Crystal record: RbCuGe2 (P42/mmc)

RbCuGe2 was modelled from RbCuC2 (P42/mmc) by replacing C by Ge.

How was it computed?
We optimised the atoms and lattice with plane-wave HSE06 in VASP, keeping the symmetry. For comparison we relaxed it with r2SCAN (VASP) and the machine-learned potential MACE-MPA-0.

Computing times, on virtual CPUs of a shared AMD EPYC server
Method | k-points | One run
HSE06 (VASP) | 3×3×2 | 6 min on 16 CPUs
r2SCAN (VASP) | 5×5×3 | 3.6 min on 6 CPUs
rSCAN (VASP) | 5×5×3 | 5.1 min on 6 CPUs
LC-ωPBE (VASP) | 3×3×2 | 4.4 min on 16 CPUs
MACE-MPA-0 | n/a | under 1 s on 1 CPU
One run is the wall time to compute the 8-atom cell from scratch, at fixed geometry with those k-points, plus any analysis of its bands, orbitals and charges, which differs between methods. Semilocal runs correct the energies, forces and stresses of HSE06 (VASP) for a coarse k-mesh, and a single run's time leaves them out.

The cell's proportions changed by 50% as it relaxed. A machine-learned potential finds that this structure, once disturbed, distorts and gains at least 443 meV per atom. Relaxed with PBEsol (Quantum ESPRESSO) in place of PBEsol (VASP), this cell has proportions that differ by 4%, so its geometry is uncertain. The HSE06 k-mesh is coarse, which can put its gap about 0.05 eV off.

Where are the atoms?
The crystal is tetragonal (P42/mmc). Its primitive cell in POSCAR format:
RbCuGe2
1.0
6.6482 0 0
0 6.6482 0
0 0 8.5378
Ge Cu Rb
4 2 2
Direct
0.1613 0.5 0.5
0.8387 0.5 0.5
0.5 0.1613 0
0.5 0.8387 0
0.5 0.5 0
0.5 0.5 0.5
0 0 0.25
0 0 0.75

What does the calculation predict?
Method | Band gap (eV) | Formation energy (eV/atom) | Volume per atom (Å³) | Harmonic-mean electron mass (m_e)
HSE06 | 1.19 | 0.424 | 47.17 | n/a
r2SCAN | 0.52 | 0.451 | 42.36 | 0.178
MACE-MPA-0 | n/a | 0.532 | 44.49 | n/a

In HSE06 the gap is direct. In Quantum ESPRESSO, PBEsol gives a band gap of 0.08 eV (while in VASP it gives 0.21 eV) and a volume per atom of 38.28 Å³ (while in VASP it gives 40.01 Å³). LC-ωPBE typically makes a semiconductor's gap 4.5 eV too wide. The hybrid LC-ωPBE in the program VASP disagrees on the band gap, giving 5.01 eV. PBEsol in the program VASP disagrees on the band gap, giving 0.21 eV. LDA in the program GPAW has no result, as it relaxes the crystal to another structure.

What is known of its stability?
At 0 K, PBEsol in the program VASP finds it unstable, with imaginary vibration at the zone centre (down to 69i cm⁻¹). In HSE06 it is unstable against its elements.